Relaxed structures: In5As2Sb3

In In5As2Sb3, every In atom was replaced by Al or Ga. Each began in the structure of In5As2Sb3, and the atoms and the lattice relaxed within its symmetry.

Al5As2Sb3 (Imm2), relaxed in LDA (CP2K):
{"group": "Imm2", "cell": {"a": 4.183, "b": 20.894, "c": 5.908}, "sites": [["Al", "2a", 0, 0, 0.9854], ["Al", "4d", 0, 0.1925, 0.9872], ["Al", "4d", 0, 0.3998, 0.0202], ["As", "4d", 0, 0.0968, 0.7482], ["Sb", "2b", 0, 0.5, 0.7513], ["Sb", "4d", 0, 0.2998, 0.7511]]}

Ga5As2Sb3 (Imm2), relaxed in r2SCAN (our DFT code):
{"group": "Imm2", "cell": {"a": 4.209, "b": 21.012, "c": 5.944}, "sites": [["As", "4d", 0, 0.403, 0.2509], ["Ga", "2b", 0, 0.5, 0.0141], ["Ga", "4d", 0, 0.1003, 0.9806], ["Ga", "4d", 0, 0.3073, 0.0123], ["Sb", "2a", 0, 0, 0.2491], ["Sb", "4d", 0, 0.2003, 0.2496]]}

Ga5As2Sb3 (Imm2), relaxed in PBEsol (our DFT code):
{"group": "Imm2", "cell": {"a": 4.198, "b": 20.957, "c": 5.927}, "sites": [["As", "4d", 0, 0.4031, 0.2514], ["Ga", "2b", 0, 0.5, 0.014], ["Ga", "4d", 0, 0.1004, 0.9806], ["Ga", "4d", 0, 0.3075, 0.0122], ["Sb", "2a", 0, 0, 0.249], ["Sb", "4d", 0, 0.2005, 0.2493]]}

Ga5As2Sb3 (Imm2), relaxed in LDA (CP2K):
{"group": "Imm2", "cell": {"a": 4.166, "b": 20.795, "c": 5.879}, "sites": [["As", "4d", 0, 0.403, 0.7488], ["Ga", "2b", 0, 0.5, 0.9867], ["Ga", "4d", 0, 0.1004, 0.0187], ["Ga", "4d", 0, 0.3072, 0.9882], ["Sb", "2a", 0, 0, 0.751], ["Sb", "4d", 0, 0.2004, 0.7505]]}

Ga5As2Sb3 (Imm2), held on the lattice of In5As2Sb3, relaxed in r2SCAN (our DFT code):
{"group": "Imm2", "cell": {"a": 4.514, "b": 22.543, "c": 6.37}, "sites": [["As", "4d", 0, 0.4024, 0.2484], ["Ga", "2b", 0, 0.5, 0.0134], ["Ga", "4d", 0, 0.0999, 0.9827], ["Ga", "4d", 0, 0.3068, 0.011], ["Sb", "2a", 0, 0, 0.2496], ["Sb", "4d", 0, 0.1998, 0.2515]]}

Ga5As2Sb3 (Imm2), held on the lattice of In5As2Sb3, relaxed in PBEsol (our DFT code):
{"group": "Imm2", "cell": {"a": 4.494, "b": 22.428, "c": 6.335}, "sites": [["As", "4d", 0, 0.4025, 0.2486], ["Ga", "2b", 0, 0.5, 0.0134], ["Ga", "4d", 0, 0.0999, 0.9822], ["Ga", "4d", 0, 0.3067, 0.0113], ["Sb", "2a", 0, 0, 0.2498], ["Sb", "4d", 0, 0.2, 0.2512]]}

Ga5As2Sb3 (Imm2), held on the lattice of In5As2Sb3, relaxed in LDA (CP2K):
{"group": "Imm2", "cell": {"a": 4.46, "b": 22.256, "c": 6.284}, "sites": [["As", "4d", 0, 0.0976, 0.2487], ["Ga", "2a", 0, 0, 0.0129], ["Ga", "4d", 0, 0.1935, 0.0109], ["Ga", "4d", 0, 0.4001, 0.9828], ["Sb", "2b", 0, 0.5, 0.2499], ["Sb", "4d", 0, 0.3001, 0.2513]]}
